Relaxed structures: MoRu2Ni2

Shear strain was applied to MoRu2Ni2 between [001] and [110]. The strain is the decrease of the right angle between them, in hundredths of a radian. Only the atoms relaxed in the strained cells.

MoRu2Ni2 (I4mm), +1.5% shear strain between [001] and [110], relaxed in r2SCAN:
{"group": "Cm", "cell": {"a": 3.71, "b": 3.709, "c": 9.417, "beta": 100.5}, "sites": [["Mo", "2a", 0.4023, 0, 0.8056], ["Ni", "2a", 0.0062, 0, 0.01], ["Ni", "2a", 0.1965, 0, 0.3937], ["Ru", "2a", 0.1026, 0.5, 0.2039], ["Ru", "2a", 0.2924, 0.5, 0.5868]]}

MoRu2Ni2 (I4mm), +1.5% shear strain between [001] and [110], relaxed in PBEsol:
{"group": "Cm", "cell": {"a": 3.694, "b": 3.694, "c": 9.382, "beta": 100.49}, "sites": [["Mo", "2a", 0.4019, 0, 0.8053], ["Ni", "2a", 0.0057, 0, 0.0094], ["Ni", "2a", 0.1966, 0, 0.3939], ["Ru", "2a", 0.1023, 0.5, 0.2035], ["Ru", "2a", 0.2935, 0.5, 0.5879]]}

MoRu2Ni2 (I4mm), +1.5% shear strain between [001] and [110], relaxed in HSE06:
{"group": "Cm", "cell": {"a": 3.692, "b": 3.691, "c": 9.37, "beta": 100.5}, "sites": [["Mo", "2a", 0.4015, 0, 0.8048], ["Ni", "2a", 0.0053, 0, 0.0087], ["Ni", "2a", 0.1963, 0, 0.3936], ["Ru", "2a", 0.1038, 0.5, 0.205], ["Ru", "2a", 0.2932, 0.5, 0.5879]]}

MoRu2Ni2 (I4mm), +3% shear strain between [001] and [110], relaxed in r2SCAN:
{"group": "Cm", "cell": {"a": 3.71, "b": 3.709, "c": 9.391, "beta": 99.67}, "sites": [["Mo", "2a", 0.4018, 0, 0.8056], ["Ni", "2a", 0.0074, 0, 0.01], ["Ni", "2a", 0.1961, 0, 0.3937], ["Ru", "2a", 0.1033, 0.5, 0.2039], ["Ru", "2a", 0.2914, 0.5, 0.5868]]}

MoRu2Ni2 (I4mm), +3% shear strain between [001] and [110], relaxed in PBEsol:
{"group": "Cm", "cell": {"a": 3.694, "b": 3.694, "c": 9.355, "beta": 99.66}, "sites": [["Mo", "2a", 0.4013, 0, 0.8053], ["Ni", "2a", 0.0067, 0, 0.0094], ["Ni", "2a", 0.1962, 0, 0.3939], ["Ru", "2a", 0.1029, 0.5, 0.2035], ["Ru", "2a", 0.2929, 0.5, 0.5879]]}

MoRu2Ni2 (I4mm), +3% shear strain between [001] and [110], relaxed in HSE06:
{"group": "Cm", "cell": {"a": 3.692, "b": 3.691, "c": 9.343, "beta": 99.67}, "sites": [["Mo", "2a", 0.4006, 0, 0.8048], ["Ni", "2a", 0.0062, 0, 0.0087], ["Ni", "2a", 0.1957, 0, 0.3936], ["Ru", "2a", 0.105, 0.5, 0.2051], ["Ru", "2a", 0.2924, 0.5, 0.5879]]}

MoRu2Ni2 (I4mm), +4.5% shear strain between [001] and [110], relaxed in r2SCAN:
{"group": "Cm", "cell": {"a": 3.71, "b": 3.709, "c": 9.364, "beta": 98.84}, "sites": [["Mo", "2a", 0.4014, 0, 0.8056], ["Ni", "2a", 0.0086, 0, 0.01], ["Ni", "2a", 0.1957, 0, 0.3937], ["Ru", "2a", 0.104, 0.5, 0.204], ["Ru", "2a", 0.2903, 0.5, 0.5867]]}

MoRu2Ni2 (I4mm), +4.5% shear strain between [001] and [110], relaxed in PBEsol:
{"group": "Cm", "cell": {"a": 3.695, "b": 3.694, "c": 9.329, "beta": 98.83}, "sites": [["Mo", "2a", 0.4006, 0, 0.8053], ["Ni", "2a", 0.0078, 0, 0.0094], ["Ni", "2a", 0.1958, 0, 0.3939], ["Ru", "2a", 0.1034, 0.5, 0.2035], ["Ru", "2a", 0.2924, 0.5, 0.5879]]}

MoRu2Ni2 (I4mm), +4.5% shear strain between [001] and [110], relaxed in HSE06:
{"group": "Cm", "cell": {"a": 3.692, "b": 3.691, "c": 9.317, "beta": 98.84}, "sites": [["Mo", "2a", 0.3997, 0, 0.8047], ["Ni", "2a", 0.0071, 0, 0.0087], ["Ni", "2a", 0.1952, 0, 0.3936], ["Ru", "2a", 0.1064, 0.5, 0.2051], ["Ru", "2a", 0.2917, 0.5, 0.5879]]}
